Relaxed structures: Ca2Pd3Si

One point defect at a time was put into Ca2Pd3Si: Ca vacancy; Pd vacancy; Ca-on-Pd antisite. The perfect cell has 24 atoms. Its lattice was held, and the atoms relaxed.

A neutral Ca vacancy in Ca2Pd3Si (R-3m), 24-atom cell, relaxed in r2SCAN:
{"group": "R3m", "cell": {"a": 11.204, "c": 12.035}, "sites": [["Ca", "3a", 0, 0, 0.4212], ["Ca", "9b", 0.0363, 0.5181, 0.3625], ["Ca", "9b", 0.1672, 0.3344, 0.9596], ["Pd", "9b", 0.0814, 0.1628, 0.1695], ["Pd", "9b", 0.1663, 0.0831, 0.8375], ["Pd", "18c", 0.0776, 0.4088, 0.1617], ["Si", "3a", 0, 0, 0.0004], ["Si", "9b", 0.0065, 0.5032, 0.9978]]}

A neutral Ca vacancy in Ca2Pd3Si (R-3m), 24-atom cell, relaxed in PBEsol:
{"group": "R3m", "cell": {"a": 11.107, "c": 11.959}, "sites": [["Ca", "3a", 0, 0, 0.4225], ["Ca", "9b", 0.0299, 0.515, 0.364], ["Ca", "9b", 0.1675, 0.335, 0.959], ["Pd", "9b", 0.0816, 0.1632, 0.1694], ["Pd", "9b", 0.1659, 0.0829, 0.8353], ["Pd", "18c", 0.0777, 0.4093, 0.1622], ["Si", "3a", 0, 0, 0.0003], ["Si", "9b", 0.0042, 0.5021, 0.9978]]}

A neutral Pd vacancy in Ca2Pd3Si (R-3m), 24-atom cell, relaxed in r2SCAN:
{"group": "C2/m", "cell": {"a": 10.306, "b": 11.204, "c": 7.612, "beta": 97.07}, "sites": [["Ca", "4i", 0.1149, 0.5, 0.3573], ["Ca", "4i", 0.1238, 0, 0.3765], ["Ca", "8j", 0.1292, 0.2465, 0.1282], ["Pd", "2a", 0, 0, 0], ["Pd", "4f", 0.25, 0.25, 0.5], ["Pd", "8j", 0.1263, 0.376, 0.7565], ["Pd", "8j", 0.1264, 0.1253, 0.7496], ["Si", "4h", 0, 0.2513, 0.5], ["Si", "4i", 0.2433, 0, 0.0059]]}

A neutral Pd vacancy in Ca2Pd3Si (R-3m), 24-atom cell, relaxed in PBEsol:
{"group": "C2/m", "cell": {"a": 10.232, "b": 11.107, "c": 7.551, "beta": 96.95}, "sites": [["Ca", "4i", 0.116, 0.5, 0.3591], ["Ca", "4i", 0.1245, 0, 0.3772], ["Ca", "8j", 0.1282, 0.2467, 0.1274], ["Pd", "2a", 0, 0, 0], ["Pd", "4f", 0.25, 0.25, 0.5], ["Pd", "8j", 0.1262, 0.1254, 0.7499], ["Pd", "8j", 0.1266, 0.3761, 0.7558], ["Si", "4h", 0, 0.2511, 0.5], ["Si", "4i", 0.2437, 0, 0.006]]}

A neutral Ca-on-Pd antisite in Ca2Pd3Si (R-3m), 24-atom cell, relaxed in r2SCAN:
{"group": "C2/m", "cell": {"a": 10.306, "b": 11.204, "c": 7.612, "beta": 97.07}, "sites": [["Ca", "2b", 0, 0.5, 0], ["Ca", "4i", 0.1157, 0, 0.3722], ["Ca", "4i", 0.1303, 0.5, 0.3941], ["Ca", "8j", 0.1331, 0.2388, 0.1338], ["Pd", "2a", 0, 0, 0], ["Pd", "4f", 0.25, 0.25, 0.5], ["Pd", "8j", 0.1179, 0.3735, 0.7494], ["Pd", "8j", 0.1255, 0.1252, 0.7453], ["Si", "4h", 0, 0.2517, 0.5], ["Si", "4i", 0.2331, 0, 0.0038]]}

A neutral Ca-on-Pd antisite in Ca2Pd3Si (R-3m), 24-atom cell, relaxed in PBEsol:
{"group": "C2/m", "cell": {"a": 10.232, "b": 11.107, "c": 7.551, "beta": 96.95}, "sites": [["Ca", "2b", 0, 0.5, 0], ["Ca", "4i", 0.1173, 0, 0.3733], ["Ca", "4i", 0.1302, 0.5, 0.3929], ["Ca", "8j", 0.1318, 0.2391, 0.1327], ["Pd", "2a", 0, 0, 0], ["Pd", "4f", 0.25, 0.25, 0.5], ["Pd", "8j", 0.1195, 0.3738, 0.7493], ["Pd", "8j", 0.1255, 0.1252, 0.7461], ["Si", "4h", 0, 0.2513, 0.5], ["Si", "4i", 0.2336, 0, 0.005]]}
